Relaxed structures: ZrFeGa5

In ZrFeGa5, every Zr atom was replaced by Nb or Ta. Each began in the structure of ZrFeGa5, and the atoms and the lattice relaxed within its symmetry.

ZrFeGa5 (P4/mmm), relaxed in PBEsol (VASP):
{"group": "P4/mmm", "cell": {"a": 4.059, "c": 6.66}, "sites": [["Fe", "1b", 0, 0, 0.5], ["Ga", "1c", 0.5, 0.5, 0], ["Ga", "4i", 0, 0.5, 0.3074], ["Zr", "1a", 0, 0, 0]]}

ZrFeGa5 (P4/mmm), relaxed in WC (GPAW):
{"group": "P4/mmm", "cell": {"a": 4.074, "c": 6.69}, "sites": [["Fe", "1b", 0, 0, 0.5], ["Ga", "1c", 0.5, 0.5, 0], ["Ga", "4i", 0, 0.5, 0.3068], ["Zr", "1a", 0, 0, 0]]}

ZrFeGa5 (P4/mmm), relaxed in SOGGA (VASP):
{"group": "P4/mmm", "cell": {"a": 4.046, "c": 6.636}, "sites": [["Fe", "1b", 0, 0, 0.5], ["Ga", "1c", 0.5, 0.5, 0], ["Ga", "4i", 0, 0.5, 0.3071], ["Zr", "1a", 0, 0, 0]]}

NbFeGa5 (P4/mmm), relaxed in PBEsol (VASP):
{"group": "P4/mmm", "cell": {"a": 4.016, "c": 6.521}, "sites": [["Fe", "1b", 0, 0, 0.5], ["Ga", "1c", 0.5, 0.5, 0], ["Ga", "4i", 0, 0.5, 0.3016], ["Nb", "1a", 0, 0, 0]]}

NbFeGa5 (P4/mmm), relaxed in SOGGA (VASP):
{"group": "P4/mmm", "cell": {"a": 4.002, "c": 6.5}, "sites": [["Fe", "1b", 0, 0, 0.5], ["Ga", "1c", 0.5, 0.5, 0], ["Ga", "4i", 0, 0.5, 0.3014], ["Nb", "1a", 0, 0, 0]]}

TaFeGa5 (P4/mmm), relaxed in PBEsol (VASP):
{"group": "P4/mmm", "cell": {"a": 4.031, "c": 6.471}, "sites": [["Fe", "1b", 0, 0, 0.5], ["Ga", "1c", 0.5, 0.5, 0], ["Ga", "4i", 0, 0.5, 0.3006], ["Ta", "1a", 0, 0, 0]]}

TaFeGa5 (P4/mmm), relaxed in WC (GPAW):
{"group": "P4/mmm", "cell": {"a": 4.053, "c": 6.51}, "sites": [["Fe", "1b", 0, 0, 0.5], ["Ga", "1c", 0.5, 0.5, 0], ["Ga", "4i", 0, 0.5, 0.3005], ["Ta", "1a", 0, 0, 0]]}

TaFeGa5 (P4/mmm), relaxed in SOGGA (VASP):
{"group": "P4/mmm", "cell": {"a": 4.017, "c": 6.454}, "sites": [["Fe", "1b", 0, 0, 0.5], ["Ga", "1c", 0.5, 0.5, 0], ["Ga", "4i", 0, 0.5, 0.3006], ["Ta", "1a", 0, 0, 0]]}

NbFeGa5 (P4/mmm), held on the lattice of ZrFeGa5, relaxed in r2SCAN (VASP):
{"group": "P4/mmm", "cell": {"a": 4.079, "c": 6.687}, "sites": [["Fe", "1b", 0, 0, 0.5], ["Ga", "1c", 0.5, 0.5, 0], ["Ga", "4i", 0, 0.5, 0.3038], ["Nb", "1a", 0, 0, 0]]}

NbFeGa5 (P4/mmm), held on the lattice of ZrFeGa5, relaxed in PBEsol (VASP):
{"group": "P4/mmm", "cell": {"a": 4.059, "c": 6.66}, "sites": [["Fe", "1b", 0, 0, 0.5], ["Ga", "1c", 0.5, 0.5, 0], ["Ga", "4i", 0, 0.5, 0.3027], ["Nb", "1a", 0, 0, 0]]}

NbFeGa5 (P4/mmm), held on the lattice of ZrFeGa5, relaxed in SOGGA (VASP):
{"group": "P4/mmm", "cell": {"a": 4.046, "c": 6.636}, "sites": [["Fe", "1b", 0, 0, 0.5], ["Ga", "1c", 0.5, 0.5, 0], ["Ga", "4i", 0, 0.5, 0.3025], ["Nb", "1a", 0, 0, 0]]}
